Computed properties of Al5AsTe2Se2 (Immm)

This crystal was modelled from Sc5AsSe4 (Immm) by replacing Sc by Al, then replacing 50% of the Se by Te in an ordered pattern.

The DFT code relaxed the cell in PBEsol, with the DFT code's soft PAW datasets, plane waves to 420 eV, Gaussian smearing of 0.1 eV. A copy was also relaxed with the hybrid HSE06, the machine-learned potential PET-OMAD-S and r2SCAN.

Computing times, on virtual CPUs of a shared AMD EPYC server
Method | k-points | One run
PBEsol | 8×8×8 | 82 s on 1 CPU
r2SCAN | 8×8×8 | 64 s on 1 CPU
HSE06 | 8×8×8 | 44 s on 16 CPUs
PET-OMAD-S | n/a | under 1 s on 1 CPU
One run is the wall time to compute the 10-atom cell from scratch, at fixed geometry with those k-points, plus any analysis of its bands, orbitals and charges, which differs between methods.

HSE06 tends to make a metal's bands too wide and its moments too large, so a GGA is often nearer to measurement. The density of states is a broadened average over interpolated bands, and can be 20% or more from the value at the Fermi level itself.

data_Al5AsTe2Se2
_symmetry_space_group_name_H-M 'Immm'
_symmetry_Int_Tables_number 71
_cell_length_a 3.88
_cell_length_b 5.5
_cell_length_c 19.843
_cell_angle_alpha 90
_cell_angle_beta 90
_cell_angle_gamma 90
loop_
_atom_site_label
_atom_site_fract_x
_atom_site_fract_y
_atom_site_fract_z
Al1 0 0 0
Al2 0 0 0.2118
Al3 0 0 0.4121
As1 0 0.5 0
Te1 0.5 0 0.1061
Se1 0 0.5 0.2006

Property | PBEsol | HSE06 | PET-OMAD-S | r2SCAN
Formation energy (eV/atom) | −0.325 | −0.356 | −0.332 | −0.329
Volume per atom (Å³) | 21.17 | 21.54 | 21.13 | 21.88
Bulk modulus (GPa) | 65 | n/a | 60 | n/a
Density of states within 0.4 eV of E_F (states/eV per atom) | 0.33 | 0.29 | n/a | 0.32
Shear modulus (GPa) | 27 | n/a | 26 | n/a
Debye temperature from elasticity (K) | 283 | n/a | 278 | n/a

It has no band gap in PBEsol. It has none in HSE06 either.

At 0 K, PBEsol finds no imaginary vibration at the zone centre, though r2SCAN finds it unstable, with imaginary vibration at the zone centre (down to 30i cm⁻¹).